Relaxed structures from a DFT study of Cr on Ba's site in BaTiO3 (P4mm)

They can include metastable forms and reference structures, such as a clean host or a free molecule. Learned potentials proposed many of the starting structures, and made any amorphous part.

A periodic cell (12 Ba, 36 O and 12 Ti atoms), relaxed in HSE06:
60
Lattice="-3.972 -7.944 -4.1134 3.972 -7.944 4.1134 -7.944 3.972 4.1134" pbc="T T T"
Ti -5.965 -5.961 -2.175
O -1.984 -11.915 -1.999
O -3.967 -9.93 -2.003
O -5.954 -7.942 -1.996
O -1.984 -7.943 -1.999
O -7.94 -5.958 -2.001
O -3.967 -5.958 -2.003
O -1.984 -3.971 -1.999
Ba -3.973 -7.943 -0.039
Ba -7.945 -3.971 -0.039
Ba -3.973 -3.972 -0.039
O -1.984 -13.901 0.139
O -5.955 -9.929 0.139
O -1.984 -9.929 0.139
O -9.929 -5.957 0.138
O -5.956 -5.957 0.139
O -1.984 -5.956 0.139
O -5.955 -1.985 0.139
O -1.984 -1.985 0.139
Ti -5.965 -9.932 1.938
Ti -1.993 -9.933 1.938
Ti -9.937 -5.96 1.939
Ti -5.965 -5.96 1.938
Ti -1.993 -5.961 1.938
Ti -9.937 -1.988 1.939
Ti -5.965 -1.989 1.938
Ti -1.993 -1.989 1.938
O -5.954 -11.915 2.117
O -1.982 -11.914 2.118
O -7.94 -9.93 2.111
O -3.968 -9.93 2.113
O 0.005 -9.93 2.111
O -5.955 -7.943 2.117
O -1.982 -7.942 2.118
O 1.988 -7.943 2.115
O -7.94 -5.959 2.111
O -3.968 -5.958 2.113
O 0.005 -5.958 2.111
O -5.954 -3.971 2.117
O -1.982 -3.97 2.118
O -7.94 -1.986 2.111
O -3.968 -1.986 2.112
O -5.954 0.001 2.117
Ba -7.949 -7.944 4.071
Ba -3.973 -7.944 4.074
Ba -0.001 -7.943 4.074
Ba -7.949 -3.972 4.071
Ba -3.973 -3.972 4.074
Ba -0.001 -3.972 4.074
Ba -7.949 0 4.071
Ba -3.973 0 4.074
O -5.957 -9.929 4.252
O -5.957 -5.957 4.252
O -1.984 -5.957 4.253
O -5.957 -1.985 4.252
Ti -5.965 -5.96 6.052
Ti -1.993 -5.96 6.052
Ti -5.965 -1.988 6.052
O -3.968 -5.959 6.224
Ba -3.977 -3.972 8.184

A periodic cell (11 Ba, 1 Cr, 36 O and 12 Ti atoms, charge +4), relaxed in HSE06:
60
Lattice="-3.972 -7.944 -4.1134 3.972 -7.944 4.1134 -7.944 3.972 4.1134" pbc="T T T"
O -4.03 -7.905 -3.891
Ti -2.142 -9.836 -2.218
O -3.979 -9.962 -1.983
O -6.028 -7.881 -2.014
O -1.952 -7.942 -1.988
O -1.941 -12.015 -1.938
O -3.997 -5.897 -1.944
Ti -5.881 -5.913 -1.71
Ba -0.056 -11.937 0.015
Ba -3.964 -7.928 -0.02
Ba -0.078 -7.906 -0.044
Ba -8.012 -3.944 0.01
Ba -3.974 -3.921 0.032
Ba -0.083 -3.903 -0.049
O -1.98 -5.951 0.13
O -5.978 -5.942 0.073
O -5.975 -1.991 0.121
O -2.07 -1.974 0.081
O -5.994 -9.925 0.235
O -2.019 -9.929 0.157
O -9.888 -6.026 0.152
Ti -2.002 -1.815 1.835
Ti -2.037 -9.854 1.938
Ti -2.08 -5.877 1.916
Ti -9.986 -2.07 1.905
Ti -6.031 -1.984 1.916
O -2.006 -12.028 2.025
Ti 1.842 -10.005 1.956
Ti -5.88 -9.784 2.005
O -4.002 -13.863 2.068
O -4.023 -9.98 2.138
O 0.018 -9.886 2.076
O -6.012 -7.95 2.135
O -2.01 -8.012 2.115
O -3.938 -5.965 2.093
O -7.883 -5.95 2.129
O -5.975 -3.979 2.085
O -1.964 -4.006 2.078
O -7.951 -1.969 2.089
O -3.975 -1.942 2.081
O -6.029 0.062 2.087
O 0.096 -6.035 2.167
Ti -6.087 -5.886 2.152
Ba -3.934 -3.918 3.854
Ba -3.968 -7.903 4.089
Ba -0.033 -7.947 4.088
Ba -0.059 -3.919 4.061
O -5.976 -1.967 4.147
Ba -3.984 -0.007 4.095
O -5.964 -5.899 4.184
O -5.946 -9.839 4.275
O -2.021 -5.896 4.313
Ti -6.068 -1.891 5.901
Ti -1.865 -6.048 6.087
O -5.929 -7.818 6.198
O -4.029 -5.64 6.368
O -5.732 -3.894 6.369
O -2.289 -3.932 6.412
O -4.037 -2.208 6.395
Cr -3.987 -3.956 6.936

A periodic cell (11 Ba, 1 Cr, 36 O and 12 Ti atoms, charge +3, net moment 1 μB), relaxed in HSE06:
60
Lattice="-3.972 -7.944 -4.1134 3.972 -7.944 4.1134 -7.944 3.972 4.1134" pbc="T T T"
O -3.849 -7.855 -3.873
Ti -5.735 -5.95 -2.215
O -3.892 -9.942 -1.975
O -5.933 -7.895 -1.977
O -3.853 -5.848 -1.979
O -1.874 -7.887 -1.933
Ti -1.884 -5.975 -1.725
Ba -7.905 -7.89 -0.076
Ba -3.868 -11.887 -0.042
O -5.902 -9.891 0.035
Ba -3.898 -7.901 -0.009
Ba -7.884 -3.953 -0.034
Ba -3.926 -3.914 0.019
O -9.795 -5.947 0.148
O -1.876 -5.923 0.055
O -1.956 -2.013 0.137
O -5.914 -1.926 0.122
O -1.94 -13.782 0.165
O -1.931 -9.9 0.2
O -5.911 -5.951 0.178
Ti -5.847 -9.836 1.782
Ti -5.999 -5.903 1.949
Ti -9.913 -5.823 1.891
Ti -5.854 -1.964 1.908
Ti -1.796 -1.832 1.881
Ti -1.899 -9.914 1.977
O -8.003 -1.937 1.995
O -3.992 -13.821 2.086
O 0.118 -9.852 2.104
O -9.816 -7.933 2.11
O -1.927 -7.911 2.125
O -3.859 -5.952 2.094
O 0.13 -5.973 2.115
O -7.856 -5.921 2.14
Ti -1.987 -5.906 2.134
O -1.9 -4.021 2.098
O -5.928 -3.933 2.082
O -4.001 -1.918 2.079
O -5.977 0.103 2.083
O -6.091 -11.838 2.207
O -1.901 -11.846 2.159
O -7.825 -10.083 2.233
O -4.016 -9.945 2.157
O -5.955 -8.004 2.165
Ba -3.939 -3.905 3.876
Ba -7.918 -7.915 4.085
Ba -3.893 -7.912 4.077
Ba 0.154 -7.91 4.073
Ba -7.849 -3.962 4.142
Ba -7.865 0.114 4.111
O -1.941 -5.913 4.181
O -5.856 -5.906 4.267
O -5.904 -1.943 4.25
Ti -1.826 -5.999 6.05
Ti -5.942 -6.021 6.059
Ti -5.982 -1.848 6.051
O -5.848 -7.894 6.166
O -3.892 -5.684 6.328
O -5.647 -3.914 6.335
Cr -3.889 -3.917 6.956

A periodic cell (11 Ba, 1 Cr, 36 O and 12 Ti atoms, charge +2, net moment 2 μB), relaxed in HSE06:
60
Lattice="-3.972 -7.944 -4.1134 3.972 -7.944 4.1134 -7.944 3.972 4.1134" pbc="T T T"
Ti -5.857 -6.03 -2.202
O -1.922 -11.96 -1.985
O -3.933 -9.959 -1.973
O -5.964 -7.916 -1.975
O -1.943 -7.939 -1.985
O -7.975 -5.906 -1.983
O -3.941 -5.917 -1.984
Ba -3.973 -7.942 -0.059
Ba -0.021 -11.928 -0.018
Ba -7.947 -3.988 -0.023
Ba -3.985 -3.985 -0.02
Ba -0.027 -3.966 -0.015
O -1.976 -5.973 0.141
O -1.99 -1.995 0.128
O -1.999 -13.878 0.159
O -5.973 -9.954 0.226
O -1.985 -9.924 0.169
O -9.909 -5.984 0.151
O -5.958 -5.972 0.164
O -5.956 -1.972 0.155
Ti -1.987 -9.964 1.949
Ti -2.057 -5.992 1.928
Ti -10.024 -5.882 1.906
Ti -6.04 -5.934 1.945
Ti -9.968 -2.07 1.913
Ti -6.01 -2.018 1.939
Ti -1.988 -1.965 1.885
Ti -5.865 -9.836 1.999
Ti 1.896 -5.861 1.973
O -1.951 -11.867 2.134
O -3.999 -9.977 2.14
O 0.051 -9.872 2.118
O -6.003 -7.986 2.148
O -1.986 -7.944 2.139
O -7.896 -5.951 2.132
O -3.938 -5.978 2.109
O 0.068 -6.018 2.127
O -5.942 -3.966 2.098
O -1.947 -3.976 2.101
O -7.901 -1.991 2.127
O -3.931 -1.96 2.1
O -5.998 0.043 2.135
O -9.86 0.052 2.12
Ba -3.948 -3.958 3.905
Ba 0.02 -7.952 4.096
Ba -3.951 -7.931 4.088
Ba -7.957 -3.97 4.082
Ba -0.005 -3.969 4.076
Ba -3.961 -0.011 4.076
O -5.919 -9.905 4.274
O -5.915 -5.924 4.295
O -1.998 -5.923 4.314
O -5.911 -2.014 4.294
Ti -6.038 -6.06 6.085
Ti -1.871 -6.048 6.1
O -3.965 -5.691 6.401
O -5.679 -3.968 6.402
O -2.244 -3.973 6.418
O -3.956 -2.253 6.421
Cr -3.971 -3.978 7.033

A periodic cell (11 Ba, 1 Cr, 36 O and 12 Ti atoms, charge +1, net moment 3 μB), relaxed in HSE06:
60
Lattice="-3.972 -7.944 -4.1134 3.972 -7.944 4.1134 -7.944 3.972 4.1134" pbc="T T T"
Ti -5.865 -6.038 -2.197
O -1.925 -11.97 -1.977
O -3.939 -9.963 -1.965
O -5.957 -7.929 -1.958
O -1.946 -7.942 -1.974
O -7.95 -5.939 -1.978
O -3.943 -5.915 -1.968
O -1.925 -3.908 -1.986
Ba -3.972 -7.946 -0.046
Ba -7.945 -3.985 -0.013
Ba -3.983 -3.977 -0.013
O -1.979 -5.965 0.143
O -1.993 -2.007 0.137
O -1.994 -13.874 0.166
O -5.948 -9.956 0.212
O -1.984 -9.927 0.167
O -9.902 -5.995 0.159
O -5.955 -5.978 0.167
O -5.957 -1.964 0.155
Ti -6.034 -5.953 1.948
Ti -2.042 -5.988 1.931
Ti -10.015 -5.896 1.91
Ti -9.963 -2.057 1.916
Ti -5.999 -2.004 1.941
Ti -1.974 -1.967 1.889
Ti -1.986 -9.97 1.952
Ti -5.868 -9.889 1.991
Ti 1.888 -5.908 1.966
O -1.964 -11.875 2.138
O -3.977 -9.946 2.141
O 0.026 -9.899 2.121
O -5.995 -7.987 2.148
O -1.979 -7.93 2.136
O -7.905 -5.957 2.136
O -3.945 -5.977 2.12
O 0.037 -5.981 2.122
O -5.942 -3.965 2.106
O -1.962 -3.967 2.109
O -7.911 -1.985 2.132
O -3.948 -1.955 2.113
O -5.998 0.046 2.139
O -6.043 -11.914 2.318
O 2.091 -7.94 2.296
Ba -3.952 -3.958 3.915
Ba -7.956 -7.978 4.086
Ba -3.957 -7.918 4.104
Ba 0.03 -7.948 4.093
Ba -7.949 -3.97 4.086
Ba 0.001 -3.977 4.074
Ba -7.958 0.026 4.089
Ba -3.97 -0.025 4.093
O -5.921 -9.893 4.278
O -5.939 -5.923 4.28
O -1.975 -5.922 4.305
O -5.936 -2.014 4.282
Ti -6.039 -6.009 6.077
Ti -1.868 -6.004 6.097
O -3.964 -5.704 6.332
O -3.956 -2.237 6.346
Cr -3.977 -3.975 6.993

A periodic cell (11 Ba, 1 Cr, 36 O and 12 Ti atoms, net moment 4 μB), relaxed in HSE06:
60
Lattice="-3.972 -7.944 -4.1134 3.972 -7.944 4.1134 -7.944 3.972 4.1134" pbc="T T T"
Ti -5.897 -6.011 -2.205
O -1.976 -11.938 -1.986
O -3.964 -9.958 -1.967
O -5.981 -7.938 -1.965
O -1.949 -7.946 -1.969
O -7.965 -5.952 -1.982
O -3.964 -5.927 -1.97
O -1.972 -3.948 -1.995
Ba -3.977 -7.945 -0.047
Ba -7.963 -3.983 -0.039
Ba -3.984 -3.978 -0.027
O -1.984 -5.968 0.149
O -5.962 -1.976 0.143
O -2.014 -2.012 0.133
O -2.021 -13.867 0.154
O -5.965 -9.937 0.203
O -1.992 -9.925 0.168
O -9.9 -5.996 0.15
O -5.962 -5.972 0.16
Ti -6.017 -5.958 1.943
Ti -2.021 -5.972 1.933
Ti -10.005 -5.901 1.905
Ti -9.973 -2.044 1.907
Ti -5.985 -1.99 1.932
Ti -1.959 -1.944 1.886
Ti -1.993 -9.952 1.953
Ti -5.925 -9.89 1.987
O -1.976 -11.896 2.133
O -3.981 -9.937 2.137
O 0.017 -9.914 2.121
O -5.969 -7.955 2.145
O -1.982 -7.939 2.135
O -7.92 -5.959 2.126
O -3.955 -5.967 2.116
O 0.025 -5.976 2.124
O -5.955 -3.972 2.11
O -1.968 -3.978 2.113
O -7.924 -1.989 2.121
O -3.971 -1.974 2.108
O -5.974 0.012 2.131
O -6.018 -11.914 2.229
O -7.937 -9.996 2.224
O 2.055 -7.944 2.218
Ba -3.958 -3.957 3.915
Ba -7.968 -7.966 4.078
Ba -3.962 -7.926 4.092
Ba 0.027 -7.945 4.08
Ba -7.949 -3.972 4.084
Ba -0.012 -3.968 4.089
Ba -7.969 0.019 4.07
Ba -3.971 -0.018 4.084
O -5.919 -9.894 4.265
O -5.942 -5.94 4.281
O -1.991 -5.94 4.295
O -5.944 -1.999 4.284
Ti -5.997 -6.01 6.08
Ti -1.927 -5.999 6.088
Ti -6.015 -1.934 6.084
O -3.97 -5.893 6.325
Cr -3.975 -3.976 6.935

A periodic cell (12 Ba, 36 O and 12 Ti atoms), relaxed in DD-RSH-CAM:
60
Lattice="-3.972 -7.944 -4.1134 3.972 -7.944 4.1134 -7.944 3.972 4.1134" pbc="T T T"
Ti -5.966 -5.961 -2.178
O -1.983 -11.914 -1.999
O -3.966 -9.93 -2.003
O -5.955 -7.942 -1.999
O -1.983 -7.943 -1.999
O -7.938 -5.958 -2.003
O -3.966 -5.958 -2.003
O -1.983 -3.971 -1.999
Ba -3.975 -7.944 -0.047
Ba -7.947 -3.972 -0.046
Ba -3.975 -3.972 -0.047
O -1.985 -13.901 0.152
O -5.956 -9.929 0.152
O -1.985 -9.929 0.152
O -9.928 -5.957 0.151
O -5.956 -5.957 0.152
O -1.985 -5.957 0.152
O -5.956 -1.985 0.152
O -1.985 -1.985 0.152
Ti -5.966 -9.932 1.936
Ti -1.994 -9.933 1.935
Ti -9.938 -5.96 1.935
Ti -5.966 -5.96 1.936
Ti -1.994 -5.961 1.935
Ti -9.938 -1.988 1.935
Ti -5.966 -1.988 1.936
Ti -1.994 -1.989 1.935
O -5.954 -11.914 2.115
O -1.983 -11.914 2.115
O -7.938 -9.93 2.11
O -3.966 -9.93 2.11
O 0.006 -9.93 2.11
O -5.954 -7.942 2.115
O -1.983 -7.942 2.115
O 1.989 -7.943 2.114
O -7.938 -5.958 2.11
O -3.966 -5.958 2.11
O 0.006 -5.958 2.11
O -5.954 -3.97 2.115
O -1.983 -3.97 2.115
O -7.938 -1.986 2.11
O -3.966 -1.986 2.11
O -5.954 0.002 2.115
Ba -7.947 -7.944 4.066
Ba -3.975 -7.944 4.068
Ba -0.003 -7.944 4.067
Ba -7.947 -3.972 4.066
Ba -3.975 -3.972 4.068
Ba -0.003 -3.972 4.066
Ba -7.947 0 4.066
Ba -3.975 0 4.068
O -5.957 -9.929 4.264
O -5.956 -5.957 4.264
O -1.984 -5.957 4.265
O -5.957 -1.985 4.264
Ti -5.966 -5.96 6.048
Ti -1.994 -5.96 6.049
Ti -5.966 -1.988 6.048
O -3.966 -5.958 6.223
Ba -3.975 -3.972 8.18

A periodic cell (11 Ba, 1 Cr, 36 O and 12 Ti atoms, charge +4), relaxed in DD-RSH-CAM:
60
Lattice="-3.972 -7.944 -4.1134 3.972 -7.944 4.1134 -7.944 3.972 4.1134" pbc="T T T"
O -4.043 -7.902 -3.926
Ti -2.15 -9.831 -2.227
O -1.946 -12.026 -1.952
O -3.977 -9.961 -1.991
O -6.021 -7.878 -2.008
O -1.96 -7.945 -1.996
O -7.977 -5.922 -2.021
O -3.993 -5.904 -1.934
Ti -5.876 -5.914 -1.697
Ba -0.087 -7.91 -0.053
Ba -0.088 -3.898 -0.059
Ba -0.061 -11.934 0.014
Ba -3.964 -7.936 -0.015
Ba -8.012 -3.944 0.014
Ba -3.971 -3.911 0.029
O -1.981 -5.954 0.128
O -5.97 -5.944 0.086
O -5.971 -1.987 0.134
O -2.072 -1.965 0.083
O -2.026 -9.933 0.174
O -9.895 -6.024 0.153
O -5.987 -9.929 0.264
Ti -2.003 -1.802 1.827
Ti -2.033 -9.849 1.946
Ti -2.081 -5.881 1.905
Ti -9.995 -2.076 1.904
Ti -6.039 -1.985 1.923
O -2.004 -12.041 2.04
Ti 1.841 -10.007 1.952
Ti -5.874 -9.781 2.021
O -4.02 -9.977 2.149
O 0.017 -9.881 2.073
O -2.012 -8.015 2.115
O -6.007 -7.95 2.148
O -3.93 -5.963 2.096
O 0.099 -6.037 2.149
O -7.877 -5.945 2.127
O -5.973 -3.978 2.085
O -1.956 -4.019 2.07
O -7.949 -1.976 2.085
O -3.954 -1.938 2.078
O -6.025 0.06 2.091
Ti -6.089 -5.888 2.152
Ba -3.924 -3.915 3.839
Ba -3.964 -7.904 4.095
Ba -0.037 -7.941 4.085
Ba -0.055 -3.919 4.058
O -5.974 -1.969 4.134
Ba -3.978 -0.007 4.098
O -5.969 -5.899 4.189
O -5.949 -9.843 4.281
O -2.01 -5.896 4.335
Ti -6.075 -1.894 5.882
Ti -1.86 -6.051 6.101
O -5.928 -7.811 6.193
O -5.725 -3.893 6.35
O -4.037 -5.623 6.358
O -2.308 -3.93 6.413
O -4.044 -2.219 6.388
Cr -3.998 -3.949 6.919

A periodic cell (11 Ba, 1 Cr, 36 O and 12 Ti atoms, charge +3, net moment 1 μB), relaxed in DD-RSH-CAM:
60
Lattice="-3.972 -7.944 -4.1134 3.972 -7.944 4.1134 -7.944 3.972 4.1134" pbc="T T T"
O -3.837 -7.848 -3.89
Ti -5.723 -5.944 -2.211
O -3.888 -9.936 -1.972
O -5.925 -7.89 -1.973
O -3.854 -5.848 -1.97
O -1.876 -7.891 -1.92
Ti -1.884 -5.983 -1.709
Ba -7.914 -7.887 -0.081
Ba -3.863 -11.888 -0.038
O -5.903 -9.888 0.023
Ba -3.889 -7.899 0.004
Ba -7.887 -3.958 -0.043
Ba -3.923 -3.911 0.021
O -1.876 -5.928 0.066
O -5.926 -1.931 0.124
O -1.932 -13.779 0.179
O -1.925 -9.906 0.212
O -5.915 -5.951 0.185
O -9.796 -5.944 0.163
O -1.952 -2.007 0.157
Ti -5.85 -9.836 1.764
Ti -6.005 -5.896 1.945
Ti -9.91 -5.821 1.893
Ti -5.86 -1.959 1.904
Ti -1.778 -1.814 1.892
Ti -1.889 -9.913 1.98
O -8.017 -1.936 2
O -4.013 -13.825 2.082
O -4.026 -9.948 2.148
O 0.123 -9.855 2.111
O -5.957 -8.008 2.147
O -9.819 -7.937 2.112
O -1.923 -7.92 2.128
O -3.854 -5.95 2.095
O 0.141 -5.978 2.12
O -7.853 -5.921 2.139
Ti -1.987 -5.906 2.131
O -1.897 -4.032 2.102
O -5.927 -3.933 2.082
O -4.022 -1.917 2.076
O -9.824 0.055 2.069
O -5.988 0.103 2.076
O -6.104 -11.841 2.182
O -1.897 -11.849 2.162
O -7.82 -10.093 2.214
Ba -3.94 -3.904 3.858
Ba -7.92 -7.915 4.074
Ba -3.897 -7.91 4.066
Ba 0.163 -7.911 4.077
Ba -7.847 -3.964 4.143
Ba -7.865 0.117 4.116
O -1.944 -5.919 4.173
O -5.86 -5.915 4.281
O -5.906 -1.943 4.257
Ti -1.837 -6.001 6.028
Ti -5.98 -1.847 6.048
Ti -5.94 -6.024 6.067
O -3.895 -5.674 6.326
O -5.634 -3.911 6.331
Cr -3.885 -3.913 6.946

A periodic cell (11 Ba, 1 Cr, 36 O and 12 Ti atoms, charge +2, net moment 2 μB), relaxed in DD-RSH-CAM:
60
Lattice="-3.972 -7.944 -4.1134 3.972 -7.944 4.1134 -7.944 3.972 4.1134" pbc="T T T"
Ti -5.855 -6.035 -2.207
O -1.926 -11.964 -1.985
O -3.933 -9.957 -1.977
O -5.964 -7.916 -1.977
O -1.946 -7.941 -1.987
O -7.981 -5.912 -1.981
O -3.943 -5.922 -1.985
Ba -3.974 -7.945 -0.058
Ba -0.023 -11.926 -0.014
Ba -7.939 -3.99 -0.018
Ba -3.991 -3.988 -0.019
Ba -0.028 -3.969 -0.015
O -1.98 -5.978 0.146
O -1.993 -1.996 0.122
O -1.997 -13.876 0.162
O -5.97 -9.951 0.247
O -1.988 -9.924 0.181
O -9.907 -5.985 0.152
O -5.957 -5.976 0.174
O -5.957 -1.969 0.163
Ti -2.06 -5.998 1.923
Ti -10.029 -5.883 1.899
Ti -6.043 -5.933 1.945
Ti -9.969 -2.073 1.908
Ti -6.013 -2.018 1.936
Ti -1.989 -1.966 1.872
Ti -1.988 -9.965 1.951
Ti 1.903 -10.031 1.971
Ti -5.862 -9.833 2.007
Ti 1.892 -5.86 1.971
O -1.952 -11.863 2.131
O -3.998 -9.972 2.147
O 0.051 -9.876 2.119
O -1.986 -7.939 2.139
O -3.934 -5.974 2.11
O 0.07 -6.013 2.123
O -7.892 -5.95 2.13
O -5.941 -3.965 2.098
O -1.949 -3.974 2.094
O -7.9 -1.994 2.125
O -3.927 -1.96 2.096
O -5.995 0.043 2.134
O -9.868 0.058 2.12
O -5.998 -7.985 2.154
Ba -3.942 -3.954 3.893
Ba -3.95 -7.927 4.092
Ba 0.02 -7.949 4.094
Ba -7.955 -3.973 4.081
Ba -0.008 -3.968 4.069
Ba -3.958 -0.013 4.073
O -5.917 -9.906 4.276
O -5.916 -5.925 4.304
O -1.997 -5.925 4.33
O -5.912 -2.011 4.303
Ti -1.869 -6.05 6.105
O -3.967 -5.687 6.398
O -5.673 -3.965 6.397
O -2.243 -3.974 6.417
O -3.955 -2.253 6.418
Cr -3.967 -3.977 7.002

A periodic cell (11 Ba, 1 Cr, 36 O and 12 Ti atoms, charge +1, net moment 3 μB), relaxed in DD-RSH-CAM:
60
Lattice="-3.972 -7.944 -4.1134 3.972 -7.944 4.1134 -7.944 3.972 4.1134" pbc="T T T"
Ti -5.867 -6.036 -2.194
O -1.932 -11.973 -1.982
O -3.934 -9.964 -1.974
O -5.958 -7.926 -1.967
O -1.947 -7.943 -1.981
O -7.954 -5.942 -1.979
O -3.946 -5.919 -1.973
O -1.932 -3.905 -1.99
Ba -3.972 -7.949 -0.047
Ba -7.949 -3.988 -0.026
Ba -3.984 -3.983 -0.025
O -1.98 -5.968 0.15
O -1.992 -2.005 0.144
O -1.994 -13.876 0.177
O -5.945 -9.956 0.232
O -1.987 -9.925 0.179
O -9.905 -6 0.167
O -5.953 -5.98 0.181
O -5.956 -1.966 0.166
Ti -2.037 -5.99 1.927
Ti -10.013 -5.895 1.91
Ti -9.967 -2.06 1.917
Ti -6.001 -2.002 1.942
Ti -1.97 -1.964 1.888
Ti -1.986 -9.968 1.954
Ti -5.865 -9.887 2.001
Ti -6.03 -5.954 1.953
Ti 1.891 -5.907 1.966
O -1.961 -11.869 2.137
O -3.975 -9.945 2.145
O 0.027 -9.894 2.121
O -5.991 -7.986 2.149
O -1.979 -7.925 2.134
O -7.897 -5.956 2.129
O -3.935 -5.972 2.119
O 0.042 -5.983 2.121
O -5.942 -3.964 2.101
O -1.961 -3.964 2.105
O -7.91 -1.988 2.124
O -3.942 -1.96 2.108
O -5.996 0.046 2.136
O -6.047 -11.914 2.32
O 2.096 -7.939 2.3
Ba -3.951 -3.957 3.907
Ba -7.961 -7.969 4.082
Ba -3.96 -7.919 4.1
Ba 0.022 -7.948 4.09
Ba -7.955 -3.973 4.077
Ba 0.004 -3.973 4.075
Ba -7.965 0.016 4.077
Ba -3.969 -0.025 4.088
O -5.925 -9.892 4.289
O -5.941 -5.92 4.292
O -1.974 -5.92 4.319
O -5.937 -2.016 4.292
Ti -6.041 -6.012 6.08
Ti -1.87 -6.004 6.101
O -3.966 -5.709 6.325
O -3.953 -2.232 6.339
Cr -3.973 -3.975 6.979

A periodic cell (11 Ba, 1 Cr, 36 O and 12 Ti atoms, net moment 4 μB), relaxed in DD-RSH-CAM:
60
Lattice="-3.972 -7.944 -4.1134 3.972 -7.944 4.1134 -7.944 3.972 4.1134" pbc="T T T"
Ti -5.894 -6.017 -2.205
O -1.976 -11.938 -1.981
O -3.963 -9.952 -1.97
O -5.982 -7.939 -1.967
O -1.952 -7.947 -1.97
O -7.966 -5.954 -1.986
O -3.964 -5.931 -1.973
O -1.976 -3.946 -1.992
Ba -3.977 -7.942 -0.048
Ba -7.969 -3.984 -0.037
Ba -3.987 -3.979 -0.032
O -2.013 -2.013 0.137
O -2.019 -13.867 0.164
O -5.96 -9.93 0.213
O -1.995 -9.925 0.178
O -9.901 -5.992 0.157
O -5.962 -5.974 0.17
O -1.984 -5.969 0.153
O -5.961 -1.976 0.151
Ti -6.023 -5.956 1.945
Ti -2.022 -5.972 1.93
Ti -10.012 -5.9 1.9
Ti -9.976 -2.049 1.902
Ti -5.988 -1.993 1.932
Ti -1.958 -1.943 1.882
Ti -1.993 -9.954 1.954
Ti -5.924 -9.885 1.988
O -1.982 -11.893 2.13
O -3.98 -9.936 2.135
O 0.017 -9.918 2.119
O -5.963 -7.954 2.139
O -1.983 -7.936 2.133
O -7.915 -5.958 2.128
O -3.947 -5.963 2.116
O 0.027 -5.974 2.122
O -5.949 -3.97 2.11
O -1.973 -3.976 2.112
O -7.92 -1.989 2.12
O -3.965 -1.975 2.107
O -5.97 0.011 2.121
O -6.015 -11.915 2.221
O -7.933 -9.992 2.22
O 2.053 -7.942 2.213
Ba -3.965 -3.955 3.918
Ba -7.962 -7.97 4.074
Ba -3.972 -7.925 4.093
Ba 0.035 -7.945 4.066
Ba -7.938 -3.97 4.085
Ba -0.016 -3.971 4.077
Ba -7.959 0.021 4.071
Ba -3.985 -0.017 4.084
O -5.921 -9.899 4.271
O -5.945 -5.944 4.284
O -1.986 -5.946 4.302
O -5.944 -1.994 4.291
Ti -6.002 -6.013 6.071
Ti -1.923 -6.005 6.086
Ti -6.021 -1.929 6.077
O -3.97 -5.898 6.32
Cr -3.974 -3.976 6.952

A periodic cell (11 Ba, 1 Cr, 36 O and 12 Ti atoms, charge +4), relaxed in r2SCAN:
60
Lattice="-3.972 -7.944 -4.1134 3.972 -7.944 4.1134 -7.944 3.972 4.1134" pbc="T T T"
O -4.025 -7.91 -3.843
O -3.979 -9.965 -1.987
O -6.019 -7.877 -2.029
O -1.953 -7.938 -1.995
O -3.998 -5.895 -1.973
O -1.945 -12.008 -1.95
Ti -5.903 -5.918 -1.727
Ba -0.06 -11.93 0.022
Ba -3.97 -7.934 -0.025
Ba -0.071 -7.916 -0.037
Ba -8.002 -3.945 0.023
Ba -3.989 -3.937 0.038
Ba -0.068 -3.911 -0.034
O -2.062 -1.98 0.039
O -2.019 -9.924 0.13
O -9.884 -6.018 0.116
O -5.981 -5.945 0.073
O -1.988 -5.949 0.102
O -5.967 -1.98 0.084
O -5.995 -9.927 0.223
Ti -1.994 -1.832 1.846
Ti -10.062 -5.872 1.909
Ti -2.078 -5.889 1.922
Ti -10.006 -2.063 1.911
Ti -6.034 -1.988 1.921
O -2.007 -12.001 2.023
Ti 1.848 -10.005 2.011
Ti -2.035 -9.863 1.954
Ti -5.886 -9.791 2.035
O -3.981 -13.858 2.058
O 2.012 -11.816 2.084
O -4.02 -9.974 2.132
O 0.007 -9.883 2.078
O -2.012 -7.987 2.109
O -6.016 -7.939 2.134
O -7.91 -5.952 2.125
O -3.964 -5.967 2.089
O -5.976 -3.968 2.08
O -1.965 -3.994 2.067
O -7.943 -1.962 2.083
O -3.955 -1.938 2.069
O -6.016 0.055 2.091
O 0.073 -6.029 2.152
Ti -6.069 -5.897 2.175
Ba -3.935 -3.926 3.879
Ba -3.966 -7.899 4.104
Ba -0.033 -7.931 4.1
Ba -0.061 -3.927 4.07
O -5.966 -1.975 4.13
Ba -3.975 -0.004 4.109
O -5.944 -9.84 4.239
O -5.964 -5.9 4.182
O -2.029 -5.892 4.309
Ti -6.068 -1.901 5.906
Ti -1.871 -6.038 6.119
O -4.022 -5.653 6.367
O -5.745 -3.896 6.379
O -2.277 -3.932 6.414
O -4.043 -2.199 6.402
Cr -3.986 -3.956 6.952
